Relaxed structures: CSi7

In CSi7, one C atom in 4 was replaced by P or As. All runs used one cell of 32 atoms, in which the atoms and the lattice relaxed.

P substituting for C in CSi7 (Amm2), 1 in 4, relaxed in PBEsol (VASP):
{"group": "Imm2", "cell": {"a": 7.402, "b": 14.845, "c": 10.4}, "sites": [["C", "2a", 0, 0, 0.7461], ["C", "4d", 0, 0.2456, 0.7511], ["P", "2b", 0, 0.5, 0.7544], ["Si", "2a", 0, 0, 0.2512], ["Si", "2b", 0, 0.5, 0.2454], ["Si", "4c", 0.2221, 0, 0.6366], ["Si", "4c", 0.25, 0, 0.12], ["Si", "4d", 0, 0.1246, 0.8481], ["Si", "4d", 0, 0.1272, 0.3738], ["Si", "4d", 0, 0.2515, 0.2456], ["Si", "4d", 0, 0.3526, 0.8682], ["Si", "4d", 0, 0.376, 0.3743], ["Si", "8e", 0.2188, 0.2504, 0.6404], ["Si", "8e", 0.2459, 0.1274, 0.5049], ["Si", "8e", 0.2459, 0.1292, 0.9965]]}

As substituting for C in CSi7 (Amm2), 1 in 4, relaxed in PBEsol (VASP):
{"group": "Imm2", "cell": {"a": 7.416, "b": 14.87, "c": 10.438}, "sites": [["As", "2b", 0, 0.5, 0.756], ["C", "2a", 0, 0, 0.7449], ["C", "4d", 0, 0.2456, 0.7516], ["Si", "2a", 0, 0, 0.2511], ["Si", "2b", 0, 0.5, 0.2457], ["Si", "4c", 0.2225, 0, 0.6361], ["Si", "4c", 0.2424, 0, 0.1153], ["Si", "4d", 0, 0.1249, 0.8467], ["Si", "4d", 0, 0.1273, 0.3734], ["Si", "4d", 0, 0.2517, 0.2456], ["Si", "4d", 0, 0.348, 0.8736], ["Si", "4d", 0, 0.376, 0.3745], ["Si", "8e", 0.2182, 0.251, 0.6412], ["Si", "8e", 0.2443, 0.1283, 0.506], ["Si", "8e", 0.2446, 0.1299, 0.995]]}
